Relaxed structures: Hf3S2SeTe3

Sheets with different numbers of (0001) layers were taken from layered Hf3S2SeTe3, stacked as in the bulk. Each sheet stands free in vacuum, and its atoms and in-plane lattice relaxed.

Hf3S2SeTe3 (P31m), relaxed in optB88-vdW (CP2K):
{"group": "P31m", "cell": {"a": 6.639, "c": 6.434}, "sites": [["Hf", "3c", 0, 0.3381, 0.0271], ["S", "2b", "1/3", "2/3", 0.2284], ["Se", "1a", 0, 0, 0.2555], ["Te", "3c", 0, 0.6679, 0.7354]]}

A sheet of Hf3S2SeTe3 (P31m), 1 layer, relaxed in r2SCAN+D3(BJ) (our DFT code):
9
Lattice="6.6318 0 0 -3.3159 5.7433 0 0 0 16.3845" pbc="T T F"
Se 0 0 6.527
S 3.316 1.914 6.71
S 0 3.829 6.71
Hf 4.393 0 7.989
Hf 1.12 1.939 7.989
Hf -2.196 3.804 7.989
Te 2.195 0 9.846
Te -1.097 1.901 9.846
Te 2.218 3.842 9.846

A sheet of Hf3S2SeTe3 (P31m), 1 layer, relaxed in rVV10 (our DFT code):
9
Lattice="6.6668 0 0 -3.3334 5.7737 0 0 0 16.3845" pbc="T T F"
Se 0 0 6.487
S 3.333 1.925 6.684
S 0 3.849 6.684
Hf 4.415 0 7.98
Hf 1.126 1.951 7.98
Hf -2.207 3.823 7.98
Te 2.206 0 9.887
Te -1.103 1.91 9.887
Te 2.23 3.863 9.887

A sheet of Hf3S2SeTe3 (P31m), 1 layer, relaxed in optB88-vdW (CP2K):
9
Lattice="6.6323 0 0 -3.3161 5.7437 0 0 0 16.3845" pbc="T T F"
Se 0 0 6.5
S 3.316 1.915 6.701
S 0 3.829 6.701
Hf 4.394 0 7.984
Hf 1.119 1.939 7.984
Hf -2.197 3.805 7.984
Te 2.197 0 9.866
Te -1.098 1.902 9.866
Te 2.218 3.841 9.866

A sheet of Hf3S2SeTe3 (P31m), 2 layers, relaxed in r2SCAN+D3(BJ) (our DFT code):
18
Lattice="6.6233 0 0 -3.3116 5.7359 0 0 0 22.8299" pbc="T T F"
Se 0 0 6.519
S 3.312 1.912 6.702
S 0 3.824 6.702
Hf 4.388 0 7.984
Hf 1.118 1.936 7.984
Hf -2.194 3.8 7.984
Te 2.197 0 9.841
Te -1.098 1.902 9.841
Te 2.213 3.834 9.841
Se 0 0 12.989
S 3.312 1.912 13.154
S 0 3.824 13.154
Hf 4.383 0 14.441
Hf 1.12 1.94 14.441
Hf -2.192 3.796 14.441
Te 2.192 0 16.299
Te -1.096 1.898 16.299
Te 2.216 3.838 16.299

A sheet of Hf3S2SeTe3 (P31m), 2 layers, relaxed in rVV10 (our DFT code):
18
Lattice="6.665 0 0 -3.3325 5.772 0 0 0 22.8299" pbc="T T F"
Se 0 0 6.477
S 3.332 1.924 6.673
S 0 3.848 6.673
Hf 4.415 0 7.972
Hf 1.125 1.949 7.972
Hf -2.207 3.823 7.972
Te 2.212 0 9.877
Te -1.106 1.916 9.877
Te 2.227 3.856 9.877
Se 0 0 12.954
S 3.332 1.924 13.127
S 0 3.848 13.127
Hf 4.408 0 14.437
Hf 1.128 1.955 14.437
Hf -2.204 3.817 14.437
Te 2.204 0 16.342
Te -1.102 1.909 16.342
Te 2.23 3.863 16.342

A sheet of Hf3S2SeTe3 (P31m), 2 layers, relaxed in optB88-vdW (CP2K):
18
Lattice="6.6356 0 0 -3.3178 5.7466 0 0 0 22.8299" pbc="T T F"
Se 0 0 6.507
S 3.318 1.916 6.707
S 0 3.831 6.707
Hf 4.397 0 7.991
Hf 1.119 1.939 7.991
Hf -2.198 3.808 7.991
Te 2.204 0 9.871
Te -1.102 1.909 9.871
Te 2.216 3.838 9.871
Se 0 0 12.958
S 3.318 1.916 13.131
S 0 3.831 13.131
Hf 4.39 0 14.425
Hf 1.123 1.944 14.425
Hf -2.195 3.802 14.425
Te 2.197 0 16.305
Te -1.098 1.903 16.305
Te 2.219 3.844 16.305

A sheet of Hf3S2SeTe3 (P31m), 3 layers, relaxed in r2SCAN+D3(BJ) (our DFT code):
27
Lattice="6.6201 0 0 -3.31 5.7332 0 0 0 29.2753" pbc="T T F"
Se 0 0 6.527
S 3.31 1.911 6.711
S 0 3.822 6.711
Hf 4.386 0 7.994
Hf 1.117 1.935 7.994
Hf -2.193 3.798 7.994
Te 2.196 0 9.851
Te -1.098 1.902 9.851
Te 2.212 3.832 9.851
Se 0 0 12.984
S 3.31 1.911 13.147
S 0 3.822 13.147
Hf 4.382 0 14.437
Hf 1.119 1.938 14.437
Hf -2.191 3.795 14.437
Te 2.195 0 16.291
Te -1.098 1.901 16.291
Te 2.213 3.832 16.291
Se 0 0 19.425
S 3.31 1.911 19.589
S 0 3.822 19.589
Hf 4.381 0 20.877
Hf 1.12 1.939 20.877
Hf -2.191 3.794 20.877
Te 2.19 0 22.736
Te -1.095 1.897 22.736
Te 2.215 3.836 22.736

A sheet of Hf3S2SeTe3 (P31m), 3 layers, relaxed in rVV10 (our DFT code):
27
Lattice="6.6643 0 0 -3.3321 5.7714 0 0 0 29.2753" pbc="T T F"
Se 0 0 6.478
S 3.332 1.924 6.674
S 0 3.848 6.674
Hf 4.415 0 7.973
Hf 1.125 1.948 7.973
Hf -2.207 3.823 7.973
Te 2.212 0 9.878
Te -1.106 1.915 9.878
Te 2.226 3.856 9.878
Se 0 0 12.944
S 3.332 1.924 13.117
S 0 3.848 13.117
Hf 4.409 0 14.43
Hf 1.128 1.953 14.43
Hf -2.205 3.819 14.43
Te 2.211 0 16.332
Te -1.105 1.915 16.332
Te 2.227 3.857 16.332
Se 0 0 19.399
S 3.332 1.924 19.571
S 0 3.848 19.571
Hf 4.407 0 20.881
Hf 1.128 1.954 20.881
Hf -2.204 3.817 20.881
Te 2.204 0 22.787
Te -1.102 1.909 22.787
Te 2.23 3.863 22.787

A sheet of Hf3S2SeTe3 (P31m), 3 layers, relaxed in optB88-vdW (CP2K):
27
Lattice="6.6363 0 0 -3.3181 5.7472 0 0 0 29.2753" pbc="T T F"
Se 0 0 6.517
S 3.318 1.916 6.718
S 0 3.831 6.718
Hf 4.398 0 8.001
Hf 1.119 1.939 8.001
Hf -2.199 3.808 8.001
Te 2.205 0 9.881
Te -1.102 1.909 9.881
Te 2.216 3.838 9.881
Se 0 0 12.96
S 3.318 1.916 13.134
S 0 3.831 13.134
Hf 4.392 0 14.429
Hf 1.122 1.943 14.429
Hf -2.196 3.804 14.429
Te 2.204 0 16.307
Te -1.102 1.909 16.307
Te 2.216 3.839 16.307
Se 0 0 19.396
S 3.318 1.916 19.569
S 0 3.831 19.569
Hf 4.39 0 20.864
Hf 1.123 1.945 20.864
Hf -2.195 3.802 20.864
Te 2.197 0 22.743
Te -1.099 1.903 22.743
Te 2.22 3.844 22.743
